Relaxed structures: Bi4Sb2Te5Se

One point defect at a time was put into Bi4Sb2Te5Se: Sb-on-Bi antisite (site 3 of 4); Te-on-Bi antisite (site 3 of 4). The perfect cell has 36 atoms. Its lattice was held, and the atoms relaxed.

Bi4Sb2Te5Se (P3m1), relaxed in PBE+D3(BJ) (GPAW):
{"group": "P3m1", "cell": {"a": 4.341, "c": 23.449}, "sites": [["Bi", "1b", "1/3", "2/3", 0.1245], ["Bi", "1b", "1/3", "2/3", 0.8665], ["Bi", "1c", "2/3", "1/3", 0.4687], ["Bi", "1c", "2/3", "1/3", 0.713], ["Sb", "1a", 0, 0, 0.2931], ["Sb", "1a", 0, 0, 0.5383], ["Se", "1a", 0, 0, 0.7899], ["Te", "1a", 0, 0, 0.0495], ["Te", "1b", "1/3", "2/3", 0.365], ["Te", "1b", "1/3", "2/3", 0.6378], ["Te", "1c", "2/3", "1/3", 0.2122], ["Te", "1c", "2/3", "1/3", 0.9415]]}

A neutral Sb-on-Bi antisite (site 3 of 4) in Bi4Sb2Te5Se (P3m1), 36-atom cell, relaxed in PBE+D3(BJ) (GPAW):
{"group": "P31m", "cell": {"a": 7.519, "c": 23.449}, "sites": [["Bi", "1a", 0, 0, 0.8767], ["Bi", "2b", "1/3", "2/3", 0.134], ["Bi", "2b", "1/3", "2/3", 0.8757], ["Bi", "3c", 0, 0.6658, 0.2859], ["Bi", "3c", 0, 0.6667, 0.531], ["Sb", "1a", 0, 0, 0.1329], ["Sb", "3c", 0, 0.3332, 0.4613], ["Sb", "3c", 0, 0.3335, 0.7072], ["Se", "3c", 0, 0.3317, 0.2091], ["Te", "1a", 0, 0, 0.3611], ["Te", "1a", 0, 0, 0.6352], ["Te", "2b", "1/3", "2/3", 0.3613], ["Te", "2b", "1/3", "2/3", 0.6352], ["Te", "3c", 0, 0.3357, 0.9513], ["Te", "3c", 0, 0.6676, 0.7882], ["Te", "3c", 0, 0.6752, 0.0599]]}

A neutral Te-on-Bi antisite (site 3 of 4) in Bi4Sb2Te5Se (P3m1), 36-atom cell, spin-polarized, relaxed in PBE+D3(BJ) (GPAW):
{"group": "P31m", "cell": {"a": 7.519, "c": 23.449}, "sites": [["Bi", "1a", 0, 0, 0.8784], ["Bi", "2b", "1/3", "2/3", 0.1341], ["Bi", "2b", "1/3", "2/3", 0.8768], ["Bi", "3c", 0, 0.6656, 0.2847], ["Bi", "3c", 0, 0.6669, 0.5307], ["Sb", "3c", 0, 0.3332, 0.461], ["Sb", "3c", 0, 0.3335, 0.7084], ["Se", "3c", 0, 0.3334, 0.208], ["Te", "1a", 0, 0, 0.13], ["Te", "1a", 0, 0, 0.3606], ["Te", "1a", 0, 0, 0.6363], ["Te", "2b", "1/3", "2/3", 0.36], ["Te", "2b", "1/3", "2/3", 0.6362], ["Te", "3c", 0, 0.3378, 0.9529], ["Te", "3c", 0, 0.6677, 0.7896], ["Te", "3c", 0, 0.669, 0.0583]]}
